Relaxed structures: Ti5TaCo4

Films of Ti5TaCo4 with (110) faces were cut to different thicknesses. Each has the bulk's composition, and bare surfaces. Indices refer to the conventional cell of the ordered crystal (P4/mmm). The in-plane lattice was held at the bulk's, and all atoms relaxed.

Ti5TaCo4 (P4/mmm), spin-polarized, relaxed in PBEsol:
{"group": "P4/mmm", "cell": {"a": 2.951, "c": 15.563}, "sites": [["Co", "2h", 0.5, 0.5, 0.0951], ["Co", "2h", 0.5, 0.5, 0.2809], ["Ta", "1d", 0.5, 0.5, 0.5], ["Ti", "1a", 0, 0, 0], ["Ti", "2g", 0, 0, 0.1886], ["Ti", "2g", 0, 0, 0.3763]]}

The (110) surface of Ti5TaCo4 (P4/mmm), 4.2 Å film, spin-polarized, relaxed in r2SCAN (doubtful):
20
Lattice="15.9098 0 0 0 4.2244 0 0 0 15.0863" pbc="T T F"
Ti 0 2.112 6.46
Ti 2.96 2.112 6.458
Ti 5.912 2.112 6.47
Ti 9.998 2.112 6.47
Ti 12.95 2.112 6.458
Co 1.499 0 6.741
Co 4.518 0 6.743
Ta 7.955 0 6.722
Co 11.392 0 6.743
Co 14.411 0 6.741
Co 1.499 2.112 8.345
Co 4.518 2.112 8.343
Co 11.392 2.112 8.343
Co 14.411 2.112 8.345
Ta 7.955 2.112 8.364
Ti 0 0 8.626
Ti 2.96 0 8.629
Ti 5.912 0 8.616
Ti 9.998 0 8.616
Ti 12.95 0 8.629

The (110) surface of Ti5TaCo4 (P4/mmm), 4.2 Å film, spin-polarized, relaxed in PBEsol:
20
Lattice="15.5628 0 0 0 4.1727 0 0 0 15.0863" pbc="T T F"
Ti 0 2.086 6.47
Ti 2.899 2.086 6.468
Ti 5.778 2.086 6.464
Ti 9.785 2.086 6.464
Ti 12.664 2.086 6.468
Ta 7.781 0 6.725
Co 1.463 0 6.762
Co 4.406 0 6.763
Co 11.157 0 6.763
Co 14.1 0 6.762
Co 1.463 2.086 8.324
Co 4.406 2.086 8.323
Co 11.157 2.086 8.323
Co 14.1 2.086 8.324
Ta 7.781 2.086 8.361
Ti 0 0 8.617
Ti 2.899 0 8.618
Ti 5.778 0 8.622
Ti 9.785 0 8.622
Ti 12.664 0 8.618

The (110) surface of Ti5TaCo4 (P4/mmm), 6.3 Å film, spin-polarized, relaxed in r2SCAN (doubtful):
30
Lattice="15.9098 0 0 0 4.2244 0 0 0 17.1726" pbc="T T F"
Ti 0 2.112 6.406
Ti 2.944 2.112 6.409
Ti 12.966 2.112 6.409
Ti 5.889 2.112 6.476
Ti 10.021 2.112 6.476
Co 1.492 0 6.678
Co 4.48 0 6.663
Co 11.43 0 6.663
Co 14.418 0 6.678
Ta 7.955 0 6.768
Ti 0 0 8.586
Ti 2.954 0 8.586
Ti 5.899 0 8.586
Ti 10.011 0 8.586
Ti 12.956 0 8.586
Co 1.49 2.112 8.586
Co 4.448 2.112 8.586
Ta 7.955 2.112 8.586
Co 11.462 2.112 8.586
Co 14.42 2.112 8.586
Ta 7.955 0 10.405
Co 1.492 0 10.495
Co 4.48 0 10.51
Co 11.43 0 10.51
Co 14.418 0 10.495
Ti 5.889 2.112 10.697
Ti 10.021 2.112 10.697
Ti 0 2.112 10.766
Ti 2.944 2.112 10.763
Ti 12.966 2.112 10.763

The (110) surface of Ti5TaCo4 (P4/mmm), 6.3 Å film, spin-polarized, relaxed in PBEsol:
30
Lattice="15.5628 0 0 0 4.1727 0 0 0 17.1726" pbc="T T F"
Ti 0 2.086 6.444
Ti 2.881 2.086 6.424
Ti 12.682 2.086 6.424
Ti 5.744 2.086 6.493
Ti 9.818 2.086 6.493
Co 1.45 0 6.709
Co 4.359 0 6.711
Ta 7.781 0 6.746
Co 11.204 0 6.711
Co 14.112 0 6.709
Ti 0 0 8.586
Ti 2.879 0 8.586
Ti 5.767 0 8.586
Ti 9.796 0 8.586
Ti 12.684 0 8.586
Co 1.447 2.086 8.586
Co 4.306 2.086 8.586
Ta 7.781 2.086 8.586
Co 11.257 2.086 8.586
Co 14.116 2.086 8.586
Ta 7.781 0 10.426
Co 1.45 0 10.463
Co 4.359 0 10.462
Co 11.204 0 10.462
Co 14.112 0 10.463
Ti 0 2.086 10.729
Ti 2.881 2.086 10.749
Ti 5.744 2.086 10.68
Ti 9.818 2.086 10.68
Ti 12.682 2.086 10.749

The (110) surface of Ti5TaCo4 (P4/mmm), 8.3 Å film, spin-polarized, relaxed in r2SCAN (doubtful):
40
Lattice="15.9098 0 0 0 4.2244 0 0 0 19.259" pbc="T T F"
Ti 0 2.112 6.398
Ti 2.964 2.112 6.398
Ti 12.946 2.112 6.398
Ti 5.921 2.112 6.49
Ti 9.989 2.112 6.49
Co 1.495 0 6.681
Co 4.496 0 6.673
Ta 7.955 0 6.707
Co 11.414 0 6.673
Co 14.415 0 6.681
Co 1.485 2.112 8.534
Co 4.444 2.112 8.53
Co 11.466 2.112 8.53
Co 14.425 2.112 8.534
Ti 0 0 8.559
Ti 2.968 0 8.558
Ti 5.952 0 8.586
Ti 9.958 0 8.586
Ti 12.942 0 8.558
Ta 7.955 2.112 8.593
Co 1.485 0 10.725
Co 4.444 0 10.729
Ta 7.955 0 10.666
Co 11.466 0 10.729
Co 14.425 0 10.725
Ti 0 2.112 10.7
Ti 2.968 2.112 10.701
Ti 5.952 2.112 10.673
Ti 9.958 2.112 10.673
Ti 12.942 2.112 10.701
Co 1.495 2.112 12.578
Co 4.496 2.112 12.586
Ta 7.955 2.112 12.552
Co 11.414 2.112 12.586
Co 14.415 2.112 12.578
Ti 5.921 0 12.769
Ti 9.989 0 12.769
Ti 0 0 12.861
Ti 2.964 0 12.861
Ti 12.946 0 12.861

The (110) surface of Ti5TaCo4 (P4/mmm), 8.3 Å film, spin-polarized, relaxed in PBEsol:
40
Lattice="15.5628 0 0 0 4.1727 0 0 0 19.259" pbc="T T F"
Ti 0 2.086 6.43
Ti 2.883 2.086 6.418
Ti 12.68 2.086 6.418
Ti 5.762 2.086 6.527
Ti 9.801 2.086 6.527
Co 1.449 0 6.729
Co 4.363 0 6.725
Ta 7.781 0 6.718
Co 11.2 0 6.725
Co 14.114 0 6.729
Co 1.442 2.086 8.539
Co 4.296 2.086 8.512
Co 11.267 2.086 8.512
Co 14.121 2.086 8.539
Ti 0 0 8.582
Ti 2.894 0 8.576
Ti 5.803 0 8.597
Ti 9.76 0 8.597
Ti 12.668 0 8.576
Ta 7.781 2.086 8.59
Co 1.442 0 10.72
Co 4.296 0 10.747
Ta 7.781 0 10.669
Co 11.267 0 10.747
Co 14.121 0 10.72
Ti 0 2.086 10.677
Ti 2.894 2.086 10.683
Ti 5.803 2.086 10.662
Ti 9.76 2.086 10.662
Ti 12.668 2.086 10.683
Co 1.449 2.086 12.53
Co 4.363 2.086 12.534
Ta 7.781 2.086 12.541
Co 11.2 2.086 12.534
Co 14.114 2.086 12.53
Ti 5.762 0 12.732
Ti 9.801 0 12.732
Ti 0 0 12.829
Ti 2.883 0 12.841
Ti 12.68 0 12.841
